Relaxed structures: TiMo4

In TiMo4, every Ti atom was replaced by Nb or Ta. Each began in the structure of TiMo4, and the atoms and the lattice relaxed within its symmetry.

TiMo4 (R-3m), relaxed in r2SCAN-L (VASP):
{"group": "R-3m", "cell": {"a": 4.461, "c": 13.731}, "sites": [["Mo", "6c", 0, 0, 0.204], ["Mo", "6c", 0, 0, 0.4018], ["Ti", "3a", 0, 0, 0]]}

NbMo4 (R-3m), relaxed in r2SCAN-L (VASP):
{"group": "R-3m", "cell": {"a": 4.509, "c": 13.806}, "sites": [["Mo", "6c", 0, 0, 0.2016], ["Mo", "6c", 0, 0, 0.4012], ["Nb", "3a", 0, 0, 0]]}
